Relaxed structures from a DFT study of interstitial Cl in Ga2O3 (R-3c)

They can include metastable forms and reference structures, such as a clean host or a free molecule. Learned potentials proposed many of the starting structures, and made any amorphous part.

A periodic cell (ClGa32O48, atomic moments summing to 0.9 μB), relaxed in r2SCAN:
81
Lattice="-4.9855 -8.6352 0 -9.971 0 0 -4.9855 -2.8784 -8.9624" pbc="T T T"
Ga -14.988 -8.604 -8.7
Ga -9.889 -8.569 -8.727
Ga -12.47 -4.32 -8.721
Ga -7.308 -4.358 -8.381
O -11.711 -11.141 -8.028
O -6.473 -5.996 -8.026
O -8.982 -10.058 -7.882
O -16.698 -8.805 -7.885
O -14.175 -7.05 -7.891
O -9.186 -7.03 -7.879
O -11.449 -5.718 -7.908
O -14.205 -4.438 -7.896
O -9.158 -4.429 -7.853
O -11.703 -2.762 -7.898
O -14.002 -9.99 -7.834
O -11.617 -8.638 -7.832
Ga -12.46 -7.126 -7.059
Ga -9.965 -2.853 -7.062
Ga -5.014 -2.833 -7.121
Ga -7.479 -7.26 -7.03
Ga -17.461 -10.123 -6.476
Ga -14.99 -5.748 -6.471
Ga -9.959 -5.75 -6.465
O -6.393 -4.11 -6.529
Ga -12.49 -10.061 -6.447
O -8.248 -8.55 -5.653
O -10.953 -7.19 -5.656
O -13.192 -5.892 -5.676
O -10.738 -4.195 -5.663
O -13.485 -2.921 -5.65
O -10.742 -10.265 -5.645
O -15.747 -10.214 -5.641
O -13.246 -8.496 -5.65
O -15.969 -7.232 -5.647
O -8.238 -5.929 -5.62
O -8.498 -2.844 -5.624
Ga -9.994 -8.654 -4.911
O -5.427 -4.661 -4.899
Ga -7.441 -4.338 -4.855
Ga -14.981 -8.644 -4.823
Ga -12.464 -4.341 -4.806
Ga -12.51 -7.184 -4.267
Ga -9.96 -2.898 -4.266
Ga -7.52 -7.224 -4.206
Ga -4.962 -2.895 -4.177
O -11.599 -8.701 -3.505
O -9.305 -7.336 -3.452
O -6.536 -8.669 -3.387
O -14.233 -7.311 -3.416
O -11.719 -5.658 -3.423
O -8.991 -4.323 -3.43
O -11.666 -3.053 -3.426
O -6.749 -3.013 -3.423
O -9.281 -1.311 -3.398
O -4.252 -1.308 -3.424
O -3.908 -4.272 -3.263
O -6.842 -5.734 -3.237
Ga -9.983 -5.743 -2.61
Ga -5.013 -5.726 -2.624
Ga -2.467 -1.56 -2.64
Ga -7.575 -1.488 -2.596
Ga -10.267 -8.609 -2.178
Ga -14.993 -8.608 -1.974
Ga -7.482 -4.305 -2.012
Ga -12.454 -4.336 -1.929
O -13.238 -8.763 -1.177
O -10.79 -7.057 -1.21
O -5.694 -6.999 -1.162
O -10.704 -4.468 -1.21
O -5.737 -4.406 -1.167
O -8.249 -2.751 -1.18
O -3.218 -2.727 -1.163
O -6.008 -1.44 -1.2
Cl -8.354 -8.643 -1.136
O -13.428 -5.759 -1.134
O -8.492 -5.682 -1.121
O -10.964 -1.423 -1.117
Ga -9.964 -2.899 -0.366
Ga -4.947 -2.829 -0.355
Ga -12.475 -7.204 -0.331
Ga -7.352 -6.865 -0.238

A periodic cell (ClGa32O48, charge -1), relaxed in r2SCAN:
81
Lattice="-4.9855 -8.6352 0 -9.971 0 0 -4.9855 -2.8784 -8.9624" pbc="T T T"
Ga -9.877 -8.568 -8.795
Ga -14.98 -8.595 -8.679
Ga -12.476 -4.317 -8.725
Ga -7.286 -4.343 -8.321
O -6.523 -6.046 -8.097
O -11.728 -11.081 -8.043
O -8.988 -10.063 -7.878
O -16.691 -8.823 -7.869
O -11.622 -8.595 -7.869
O -14.202 -7.032 -7.858
O -9.2 -7.033 -7.893
O -11.45 -5.712 -7.915
O -14.188 -4.431 -7.895
O -9.159 -4.424 -7.857
O -11.71 -2.769 -7.889
O -14.019 -9.994 -7.82
Ga -12.48 -7.107 -7.065
Ga -9.97 -2.855 -7.062
Ga -5.046 -2.838 -7.137
Ga -7.481 -7.267 -7.048
O -6.366 -4.19 -6.609
Ga -17.476 -10.142 -6.472
Ga -12.501 -10.049 -6.476
Ga -9.963 -5.757 -6.479
Ga -15.029 -5.668 -6.353
O -10.762 -10.286 -5.658
O -8.263 -8.561 -5.659
O -13.246 -8.489 -5.655
O -10.958 -7.206 -5.67
O -13.192 -5.871 -5.66
O -10.723 -4.199 -5.665
O -15.749 -10.221 -5.645
O -15.985 -7.233 -5.645
O -8.24 -5.936 -5.634
O -13.498 -2.946 -5.636
O -8.478 -2.854 -5.639
Ga -10.009 -8.688 -4.917
Ga -7.373 -4.345 -4.917
Ga -14.986 -8.647 -4.832
Ga -12.428 -4.329 -4.761
O -5.462 -4.764 -4.65
Ga -12.503 -7.178 -4.271
Ga -9.918 -2.895 -4.269
Ga -7.552 -7.243 -4.213
Ga -4.951 -2.946 -4.156
O -11.607 -8.702 -3.506
O -9.334 -7.352 -3.465
O -6.536 -8.679 -3.396
O -14.238 -7.299 -3.433
O -11.693 -5.672 -3.433
O -8.983 -4.33 -3.439
O -11.603 -3.027 -3.427
O -6.758 -3.001 -3.414
O -9.265 -1.292 -3.414
O -4.257 -1.323 -3.433
O -3.781 -4.221 -3.215
O -6.956 -5.832 -3.141
Ga -5.066 -5.648 -2.837
Ga -9.976 -5.742 -2.605
Ga -2.461 -1.574 -2.638
Ga -7.58 -1.488 -2.587
Ga -10.275 -8.605 -2.183
Ga -14.996 -8.587 -1.974
Ga -7.498 -4.308 -2.029
Ga -12.443 -4.328 -1.866
O -13.235 -8.758 -1.185
O -10.788 -7.066 -1.205
O -5.667 -6.982 -1.175
O -10.686 -4.472 -1.211
O -5.722 -4.387 -1.23
O -8.259 -2.752 -1.178
O -3.22 -2.696 -1.166
O -6.011 -1.432 -1.195
Cl -8.337 -8.633 -1.134
O -13.388 -5.759 -1.105
O -8.515 -5.663 -1.086
O -10.95 -1.403 -1.098
Ga -4.944 -2.828 -0.372
Ga -12.466 -7.207 -0.325
Ga -7.322 -6.837 -0.273
Ga -9.97 -2.889 -0.321

A periodic cell (ClGa32O48, charge +1), relaxed in r2SCAN:
81
Lattice="-4.9855 -8.6352 0 -9.971 0 0 -4.9855 -2.8784 -8.9624" pbc="T T T"
Ga -14.982 -8.623 -8.709
Ga -9.885 -8.562 -8.722
Ga -12.474 -4.316 -8.715
Ga -7.357 -4.394 -8.53
O -6.732 -2.627 -7.973
O -8.968 -10.042 -7.895
O -16.693 -8.781 -7.891
O -14.136 -7.077 -7.917
O -9.173 -7.021 -7.882
O -6.433 -5.89 -7.912
O -11.453 -5.727 -7.909
O -14.215 -4.449 -7.875
O -9.16 -4.43 -7.863
O -11.701 -2.753 -7.903
O -13.977 -10.002 -7.838
O -11.592 -8.688 -7.813
Ga -12.412 -7.165 -7.055
Ga -9.966 -2.856 -7.066
Ga -4.973 -2.814 -7.138
Ga -7.472 -7.241 -7.025
Ga -17.45 -10.1 -6.478
Ga -14.887 -5.891 -6.529
Ga -9.96 -5.745 -6.471
Ga -12.482 -10.086 -6.399
O -6.318 -3.968 -6.236
O -8.236 -8.53 -5.653
O -15.948 -7.244 -5.651
O -10.943 -7.184 -5.653
O -13.171 -5.918 -5.671
O -10.743 -4.194 -5.664
O -13.48 -2.901 -5.662
O -15.749 -10.21 -5.641
O -10.721 -10.231 -5.641
O -13.238 -8.501 -5.648
O -8.238 -5.907 -5.618
O -8.535 -2.845 -5.611
O -5.448 -4.593 -5.188
Ga -9.978 -8.635 -4.908
Ga -14.972 -8.653 -4.817
Ga -12.478 -4.341 -4.837
Ga -7.589 -4.328 -4.756
Ga -12.508 -7.186 -4.251
Ga -10.006 -2.881 -4.262
Ga -7.511 -7.216 -4.212
Ga -4.966 -2.866 -4.187
O -11.604 -8.701 -3.497
O -9.299 -7.321 -3.451
O -6.533 -8.659 -3.392
O -14.238 -7.317 -3.41
O -11.732 -5.647 -3.415
O -9.032 -4.3 -3.387
O -11.708 -3.063 -3.434
O -6.745 -3.032 -3.441
O -9.286 -1.317 -3.393
O -4.249 -1.297 -3.422
O -6.809 -5.67 -3.315
O -3.977 -4.304 -3.339
Ga -2.473 -1.548 -2.673
Ga -10 -5.746 -2.592
Ga -5.014 -5.749 -2.586
Ga -7.577 -1.497 -2.597
Ga -10.278 -8.609 -2.176
Ga -14.991 -8.614 -1.977
Ga -12.472 -4.342 -1.971
Ga -7.476 -4.315 -1.974
O -13.244 -8.768 -1.168
Cl -8.345 -8.632 -1.153
O -10.788 -7.055 -1.206
O -5.719 -7.019 -1.152
O -13.444 -5.757 -1.154
O -10.73 -4.457 -1.181
O -5.736 -4.417 -1.155
O -8.243 -2.75 -1.177
O -3.22 -2.733 -1.16
O -6.011 -1.446 -1.206
O -8.475 -5.708 -1.127
O -10.971 -1.439 -1.14
Ga -9.961 -2.896 -0.38
Ga -4.964 -2.831 -0.351
Ga -12.478 -7.2 -0.338
Ga -7.357 -6.908 -0.184

A periodic cell (ClGa76O114, charge -1), relaxed in r2SCAN:
191
Lattice="7.4783 10.0743 4.4812 12.4638 -1.4392 -4.4812 -4.9855 11.5135 -4.4812" pbc="T T T"
O 5.751 10.517 -7.962
O 8.234 8.506 -7.834
O 8.467 11.534 -7.836
Ga 7.454 10.119 -7.047
O 6.118 8.752 -6.536
Ga 4.984 11.538 -6.378
Ga 9.955 11.49 -6.416
Ga 7.444 7.305 -6.281
O 9.202 4.473 -5.599
O 6.47 5.748 -5.631
O 11.478 5.76 -5.616
O 4.223 7.04 -5.574
O 9.253 7.089 -5.605
O 1.737 8.766 -5.613
O 11.686 8.779 -5.626
O 8.94 10.04 -5.584
O 3.994 10.095 -5.585
O 6.72 11.335 -5.57
O 1.727 11.388 -5.594
O 11.704 11.389 -5.625
O 4.243 13.101 -5.58
O 9.206 13.06 -5.592
O 6.515 14.397 -5.565
O 11.482 14.367 -5.591
O 9.236 15.693 -5.585
Ga 7.46 4.341 -4.781
Ga 12.451 4.346 -4.777
Ga 0.002 8.636 -4.787
Ga 5.105 8.616 -4.841
Ga 7.479 12.929 -4.757
Ga 12.474 12.941 -4.776
Ga 2.488 12.956 -4.781
Ga 10.048 17.28 -4.794
Ga 9.996 8.65 -4.696
O 7.035 8.207 -4.589
Ga 12.551 1.502 -4.184
Ga 4.926 5.727 -4.176
Ga 9.959 5.77 -4.199
Ga -2.518 10.063 -4.187
Ga 2.51 10.055 -4.186
Ga 12.458 10.097 -4.234
Ga 4.999 14.384 -4.165
Ga 9.968 14.389 -4.175
Ga 7.528 10.037 -4.081
Ga 12.681 18.725 -3.724
O 13.356 16.992 -3.638
O 8.235 3.051 -3.355
O 5.955 4.298 -3.379
O 10.96 4.357 -3.351
O 3.182 5.598 -3.36
O 13.232 5.609 -3.36
O 8.212 5.672 -3.375
O 0.742 7.32 -3.378
O 10.74 7.302 -3.361
O -1.514 8.635 -3.377
O 3.456 8.629 -3.353
O 13.345 8.583 -3.441
O 0.753 9.944 -3.379
O 5.722 9.949 -3.353
O 10.797 9.99 -3.357
O -1.757 11.637 -3.36
O 3.242 11.643 -3.36
O 13.223 11.631 -3.376
O 0.977 12.944 -3.37
O 10.947 12.946 -3.355
O 13.227 14.203 -3.364
O -1.739 14.25 -3.355
O 3.256 14.253 -3.364
O 5.763 15.953 -3.358
O 10.721 15.954 -3.355
O 15.707 15.957 -3.374
O 8.494 17.275 -3.364
O 8.438 0.11 -3.307
O 10.814 1.48 -3.31
O 13.25 3.036 -3.339
O 8.246 11.641 -3.331
O 5.973 12.938 -3.349
O 8.238 14.249 -3.35
O 10.794 18.591 -3.337
O 5.529 7.131 -3.1
O 8.69 8.765 -3.14
Ga 7.412 7.332 -2.826
Ga -0.011 11.506 -2.563
Ga 2.501 15.825 -2.559
Ga 4.975 2.884 -2.524
Ga 14.98 2.869 -2.518
Ga 9.961 2.962 -2.494
Ga 12.411 7.123 -2.538
Ga -2.527 7.23 -2.545
Ga 2.473 7.197 -2.541
Ga 4.978 11.501 -2.534
Ga 9.991 11.501 -2.512
Ga 14.952 11.545 -2.549
Ga 7.501 15.831 -2.534
Ga 12.468 15.77 -2.54
Ga 9.99 20.183 -2.522
Ga 14.675 8.667 -2.118
Ga -0.03 8.643 -1.961
Ga 2.487 12.943 -1.958
Ga 17.457 13.019 -1.975
Ga 0.013 17.218 -1.952
Ga 4.981 -0.01 -1.931
Ga 2.483 4.323 -1.946
Ga 12.493 4.299 -1.923
Ga 7.463 4.36 -1.946
Ga 4.954 8.596 -1.948
Ga 7.476 12.939 -1.927
Ga 12.459 12.933 -1.95
Ga 4.984 17.262 -1.943
Ga 9.983 17.268 -1.94
Ga 10 8.629 -1.808
O 16.649 5.836 -1.283
O 6.738 8.509 -1.174
O 14.152 10.237 -1.156
O 1.773 17.084 -1.188
O 4.227 1.559 -1.112
O 1.531 2.891 -1.104
O 6.498 2.875 -1.129
O -0.755 4.214 -1.125
O 4.22 4.175 -1.133
O 9.215 4.192 -1.115
O 6.729 5.842 -1.071
O 1.711 5.882 -1.127
O 11.723 5.867 -1.107
O 3.948 7.196 -1.057
O 9.044 7.171 -1.064
O 13.959 7.181 -1.134
O 1.699 8.496 -1.149
O 11.743 8.506 -1.101
Cl 16.599 8.603 -1.063
O 4.231 10.194 -1.124
O 1.503 11.498 -1.144
O 6.493 11.501 -1.103
O 11.482 11.523 -1.103
O 16.46 11.612 -1.114
O 4.224 12.809 -1.128
O 9.203 12.819 -1.108
O 14.194 12.83 -1.118
O 1.742 14.493 -1.124
O 6.718 14.513 -1.12
O 11.686 14.496 -1.12
O 4.023 15.807 -1.129
O 8.983 15.829 -1.124
O 6.724 17.136 -1.126
O 4.221 18.833 -1.123
O 6.488 20.147 -1.116
O 9.242 10.233 -1.041
Ga 2.491 10.043 -0.376
Ga 2.495 1.428 -0.293
Ga 4.992 5.743 -0.32
Ga 9.99 5.743 -0.271
Ga 7.47 10.052 -0.283
Ga 12.455 10.096 -0.269
Ga 4.98 14.375 -0.306
Ga 9.944 14.379 -0.294
Ga 2.472 18.668 -0.294
Ga 17.573 10.43 -0.186
Ga 7.517 7.159 0.19
Ga 4.977 2.868 0.296
Ga 2.498 7.167 0.299
Ga 12.491 7.191 0.308
Ga 4.962 11.493 0.298
Ga 9.951 11.509 0.325
Ga 14.923 11.564 0.311
Ga 2.495 15.838 0.276
Ga 7.463 15.831 0.294
O 5.733 4.406 1.128
O 3.478 5.708 1.087
O 8.492 5.739 1.124
O 5.793 7.012 1.073
O 10.761 7.067 1.143
O 8.212 8.745 1.121
O 3.213 8.78 1.079
O 13.247 8.773 1.119
O 5.931 10.034 1.131
O 10.952 10.066 1.14
O 3.186 11.402 1.077
O 8.209 11.374 1.14
O 13.201 11.39 1.125
O 5.715 13.072 1.118
O 10.711 13.07 1.13
O 3.473 14.403 1.11
O 8.425 14.376 1.113
O 5.728 15.715 1.117
Ga 4.999 8.486 1.874
Ga 9.95 8.621 1.948
Ga 7.459 12.951 1.934
Ga 7.443 10.058 2.557
O 6.757 11.709 3.336
O 6.476 8.648 3.423
O 9.199 9.946 3.363

A periodic cell (ClGa76O114, charge +1), relaxed in r2SCAN:
191
Lattice="7.4783 10.0743 4.4812 12.4638 -1.4392 -4.4812 -4.9855 11.5135 -4.4812" pbc="T T T"
O 5.741 10.332 -7.917
O 8.216 8.492 -7.815
O 8.477 11.548 -7.841
Ga 7.495 10.137 -7.068
Ga 7.576 7.041 -6.48
Ga 9.967 11.523 -6.415
Ga 4.987 11.519 -6.332
O 6.152 8.995 -6.127
O 9.22 4.444 -5.6
O 6.498 5.701 -5.612
O 11.509 5.751 -5.618
O 4.223 7.05 -5.569
O 9.291 7.024 -5.62
O 1.73 8.769 -5.613
O 11.676 8.773 -5.629
O 3.924 10.128 -5.566
O 8.957 10.073 -5.605
O 1.706 11.408 -5.592
O 6.739 11.392 -5.566
O 11.7 11.391 -5.605
O 4.241 13.105 -5.574
O 9.219 13.09 -5.592
O 6.51 14.418 -5.567
O 11.491 14.384 -5.585
O 9.239 15.712 -5.586
O 7.08 8.357 -5.163
Ga 7.482 4.3 -4.766
Ga 12.462 4.334 -4.775
Ga -0.008 8.631 -4.795
Ga 9.957 8.626 -4.779
Ga 12.473 12.947 -4.764
Ga 2.486 12.967 -4.775
Ga 7.487 12.972 -4.761
Ga 10.002 17.289 -4.782
Ga 4.854 8.644 -4.708
Ga 12.553 1.506 -4.192
Ga 4.981 5.745 -4.172
Ga 9.961 5.746 -4.2
Ga -2.506 10.068 -4.18
Ga 2.445 10.108 -4.183
Ga 12.419 10.087 -4.227
Ga 4.993 14.391 -4.159
Ga 9.979 14.401 -4.17
Ga 7.522 10.094 -4.119
Ga 12.592 18.641 -4.003
O 13.326 8.578 -3.452
O 5.959 4.306 -3.358
O 10.96 4.336 -3.357
O 3.237 5.62 -3.355
O 8.22 5.636 -3.373
O 13.218 5.62 -3.364
O 0.754 7.325 -3.377
O 10.693 7.313 -3.368
O -1.505 8.631 -3.381
O 5.742 9.924 -3.397
O 0.732 9.95 -3.369
O 10.711 9.95 -3.367
O -1.755 11.644 -3.362
O 3.244 11.649 -3.351
O 13.205 11.627 -3.368
O 0.978 12.955 -3.36
O 10.953 12.957 -3.351
O 13.238 14.23 -3.359
O 3.251 14.259 -3.357
O 8.244 14.263 -3.353
O 15.776 15.923 -3.391
O 5.756 15.959 -3.355
O 10.751 15.971 -3.355
O 13.505 17.141 -3.378
O 8.487 17.282 -3.367
O 8.465 0.082 -3.303
O 10.828 1.412 -3.276
O 8.236 3.019 -3.347
O 13.255 3.046 -3.345
O 5.679 7.298 -3.289
O 8.498 8.645 -3.281
O 3.43 8.657 -3.339
O 8.248 11.656 -3.335
O 5.973 12.946 -3.348
O -1.733 14.264 -3.349
O 10.789 18.593 -3.336
Ga -0.015 11.523 -2.553
Ga 4.975 2.878 -2.524
Ga 9.971 2.935 -2.49
Ga 14.983 2.884 -2.514
Ga 12.377 7.128 -2.543
Ga -2.429 7.174 -2.543
Ga 2.474 7.186 -2.536
Ga 7.462 7.191 -2.539
Ga 4.99 11.5 -2.544
Ga 9.982 11.519 -2.516
Ga 14.942 11.528 -2.541
Ga 2.498 15.822 -2.538
Ga 7.498 15.834 -2.538
Ga 12.465 15.773 -2.508
Ga 9.976 20.179 -2.525
Ga 14.64 8.663 -2.123
Ga -0.007 8.649 -1.963
Ga 2.493 12.947 -1.951
Ga 17.454 12.97 -1.963
Ga 4.972 0 -1.94
Ga 2.498 4.321 -1.948
Ga 7.469 4.316 -1.949
Ga 12.49 4.309 -1.929
Ga 4.985 8.604 -1.922
Ga 9.96 8.641 -1.926
Ga 7.477 12.944 -1.929
Ga 12.46 12.933 -1.941
Ga 0.006 17.242 -1.93
Ga 4.995 17.253 -1.948
Ga 9.978 17.269 -1.942
O 14.14 10.223 -1.153
O 4.225 1.568 -1.116
O 1.533 2.887 -1.114
O 6.492 2.881 -1.118
O -0.75 4.199 -1.114
O 4.228 4.183 -1.117
O 9.21 4.193 -1.115
O 1.738 5.887 -1.116
O 6.728 5.877 -1.121
O 11.704 5.873 -1.116
O 16.723 5.896 -1.135
O 3.994 7.187 -1.095
O 8.995 7.184 -1.104
O 13.945 7.186 -1.137
O 1.724 8.5 -1.146
O 6.721 8.502 -1.11
O 11.701 8.502 -1.124
Cl 16.595 8.64 -1.114
O 4.239 10.191 -1.137
O 9.213 10.207 -1.092
O 1.491 11.506 -1.144
O 6.49 11.494 -1.119
O 11.466 11.514 -1.114
O 16.469 11.571 -1.091
O 4.231 12.806 -1.122
O 9.207 12.818 -1.101
O 14.198 12.808 -1.115
O 1.743 14.506 -1.115
O 6.73 14.514 -1.116
O 11.704 14.504 -1.114
O 4.018 15.81 -1.124
O 8.998 15.827 -1.123
O 1.753 17.117 -1.131
O 6.729 17.131 -1.13
O 4.238 18.83 -1.123
O 6.485 20.149 -1.125
Ga 2.49 10.067 -0.383
Ga 2.503 1.43 -0.296
Ga 4.992 5.735 -0.299
Ga 9.978 5.75 -0.283
Ga 7.474 10.069 -0.281
Ga 12.432 10.078 -0.279
Ga 4.997 14.372 -0.305
Ga 9.967 14.384 -0.288
Ga 2.513 18.684 -0.334
Ga 17.575 10.378 -0.127
Ga 4.98 2.875 0.303
Ga 2.486 7.178 0.288
Ga 7.518 7.178 0.276
Ga 12.47 7.199 0.297
Ga 4.96 11.505 0.29
Ga 9.954 11.512 0.311
Ga 14.927 11.53 0.311
Ga 2.506 15.805 0.284
Ga 7.493 15.827 0.285
O 5.743 4.433 1.128
O 8.473 5.744 1.129
O 3.49 5.76 1.132
O 5.782 7.009 1.096
O 10.735 7.066 1.122
O 3.218 8.764 1.086
O 8.219 8.755 1.139
O 13.236 8.771 1.112
O 5.94 10.049 1.125
O 10.944 10.071 1.129
O 3.175 11.39 1.066
O 8.215 11.373 1.137
O 13.2 11.387 1.12
O 5.727 13.061 1.128
O 10.72 13.077 1.128
O 3.482 14.379 1.123
O 8.456 14.387 1.126
O 5.759 15.677 1.117
Ga 4.995 8.519 1.821
Ga 9.962 8.629 1.95
Ga 7.471 12.954 1.945
Ga 7.457 10.075 2.554
O 6.48 8.627 3.391
O 9.195 9.939 3.379
O 6.748 11.687 3.369

A periodic cell (ClGa76O114, charge +3), relaxed in r2SCAN:
191
Lattice="7.4783 10.0743 4.4812 12.4638 -1.4392 -4.4812 -4.9855 11.5135 -4.4812" pbc="T T T"
O 8.238 8.508 -7.837
O 5.744 10.207 -7.841
O 8.463 11.501 -7.848
Ga 7.488 10.071 -7.012
Ga 7.467 7.211 -6.428
Ga 4.984 11.479 -6.433
Ga 9.985 11.515 -6.428
O 9.197 4.473 -5.645
O 6.509 5.761 -5.605
O 11.482 5.817 -5.627
O 4.25 7.064 -5.594
O 9.221 7.1 -5.62
O 1.704 8.711 -5.604
O 6.726 8.768 -5.598
O 11.703 8.792 -5.598
O 3.989 10.052 -5.61
O 8.99 10.094 -5.591
O 1.728 11.36 -5.597
O 6.716 11.361 -5.603
O 11.721 11.396 -5.599
O 4.23 13.046 -5.58
O 9.256 13.08 -5.558
O 6.497 14.33 -5.577
O 11.519 14.411 -5.58
O 9.272 15.732 -5.577
Ga 7.48 15.829 -5.099
Ga 7.479 4.316 -4.777
Ga 4.995 8.633 -4.776
Ga -0.027 8.677 -4.782
Ga 9.972 8.67 -4.767
Ga 2.475 12.933 -4.775
Ga 7.503 12.875 -4.789
Ga 12.494 12.948 -4.773
Ga 10.031 17.33 -4.789
Ga 12.44 1.356 -4.258
Ga 9.914 5.822 -4.258
Ga 5.011 5.758 -4.19
Ga -2.501 10.097 -4.191
Ga 2.5 10.072 -4.191
Ga 7.478 10.061 -4.18
Ga 12.468 10.085 -4.191
Ga 10.038 14.396 -4.15
Ga 12.481 18.716 -4.183
Ga 4.955 14.338 -4.149
O 8.215 14.383 -3.477
O 5.856 15.922 -3.473
O 8.371 17.194 -3.472
O 8.457 -0.001 -3.354
O 10.736 1.321 -3.36
O 13.364 2.774 -3.365
O 8.223 2.996 -3.355
O 5.97 4.313 -3.361
O 10.679 4.322 -3.354
Cl 12.467 4.318 -3.36
O 3.258 5.605 -3.386
O 8.223 5.633 -3.368
O 13.359 5.862 -3.363
O 5.744 7.327 -3.357
O 10.736 7.317 -3.36
O 3.483 8.635 -3.381
O 8.464 8.636 -3.36
O -1.495 8.654 -3.386
O 13.444 8.653 -3.355
O 0.757 9.923 -3.371
O 5.745 9.942 -3.362
O 10.731 9.951 -3.355
O -1.73 11.648 -3.361
O 3.248 11.636 -3.368
O 8.238 11.665 -3.353
O 13.224 11.65 -3.364
O 0.987 12.946 -3.365
O -1.718 14.258 -3.354
O 13.231 14.265 -3.366
O 15.712 15.971 -3.38
O 13.45 17.277 -3.361
O 10.711 18.572 -3.354
O 0.735 7.21 -3.252
O 5.984 12.935 -3.338
O 10.967 12.958 -3.341
O 3.247 14.25 -3.34
O 10.738 15.986 -3.337
Ga -2.519 7.249 -2.574
Ga 2.554 7.196 -2.573
Ga 9.912 2.812 -2.461
Ga 5.003 2.872 -2.539
Ga 15.048 2.863 -2.46
Ga 7.473 7.193 -2.535
Ga 12.441 7.281 -2.463
Ga 0.001 11.528 -2.539
Ga 4.974 11.495 -2.533
Ga 9.984 11.523 -2.533
Ga 14.944 11.503 -2.537
Ga 2.499 15.821 -2.529
Ga 12.489 15.832 -2.532
Ga 9.963 20.154 -2.532
Ga 7.481 15.831 -2.416
Ga 9.948 8.658 -1.951
Ga 0.039 17.284 -1.952
Ga 4.978 0.01 -1.944
Ga 2.551 4.262 -1.934
Ga 7.475 4.31 -1.948
Ga 5.006 8.643 -1.949
Ga 14.953 8.644 -1.947
Ga 0.019 8.713 -1.934
Ga 2.488 12.94 -1.948
Ga 7.454 12.91 -1.942
Ga 17.37 12.929 -1.934
Ga 12.48 12.957 -1.946
Ga 4.963 17.316 -1.946
Ga 10.023 17.271 -1.942
Ga 0 5.755 -1.62
O 1.501 2.847 -1.165
O 1.771 8.511 -1.164
O 4.227 1.578 -1.128
O 6.504 2.865 -1.119
O -0.807 4.154 -1.145
O 4.258 4.18 -1.116
O 9.195 4.158 -1.076
O 1.791 5.859 -1.147
O 6.741 5.88 -1.111
O 11.662 5.92 -1.095
O 16.723 5.892 -1.123
O 4.035 7.177 -1.141
O 8.977 7.217 -1.124
O 13.963 7.23 -1.078
O 6.725 8.503 -1.119
O 11.681 8.525 -1.099
O 16.682 8.495 -1.111
O 4.229 10.195 -1.124
O 9.206 10.232 -1.129
O 14.188 10.207 -1.117
O 1.51 11.505 -1.129
O 6.487 11.5 -1.114
O 11.47 11.536 -1.116
O 16.449 11.493 -1.116
O 4.221 12.802 -1.13
O 14.212 12.823 -1.128
O 9.187 12.881 -1.124
O 1.765 14.526 -1.115
O 6.718 14.51 -1.121
O 11.733 14.525 -1.13
O 4.072 15.831 -1.121
O 9.005 15.831 -1.121
O 1.77 17.139 -1.127
O 6.717 17.151 -1.122
O 4.225 18.859 -1.114
O 6.485 20.166 -1.129
Ga 2.496 1.44 -0.294
Ga 5.017 5.738 -0.286
Ga 9.898 5.778 -0.311
Ga 2.494 10.076 -0.294
Ga 7.472 10.069 -0.297
Ga 12.458 10.103 -0.291
Ga 17.424 10.058 -0.287
Ga 4.962 14.345 -0.3
Ga 10.025 14.394 -0.3
Ga 2.495 18.723 -0.292
Ga 2.585 7.216 0.22
Ga 7.48 15.831 0.176
Ga 4.996 2.871 0.293
Ga 7.47 7.205 0.298
Ga 12.435 7.251 0.333
Ga 4.974 11.495 0.29
Ga 9.968 11.51 0.289
Ga 14.948 11.508 0.294
Ga 2.495 15.842 0.293
O 5.749 4.444 1.128
O 8.48 5.746 1.127
O 3.466 5.757 1.12
O 5.743 7.065 1.121
O 10.705 7.064 1.143
O 3.263 8.774 1.114
O 8.231 8.766 1.117
O 13.214 8.775 1.141
O 5.969 10.076 1.123
O 10.948 10.081 1.114
O 3.245 11.386 1.121
O 8.231 11.378 1.098
O 13.214 11.382 1.118
O 5.718 13.087 1.096
O 10.712 13.093 1.111
O 3.492 14.402 1.112
O 8.369 14.468 1.231
O 5.857 15.74 1.233
Ga 4.991 8.646 1.948
Ga 9.96 8.657 1.947
Ga 7.447 12.899 1.908
Ga 7.478 10.058 2.529
O 6.695 11.63 3.342
O 6.499 8.639 3.363
O 9.21 9.953 3.356
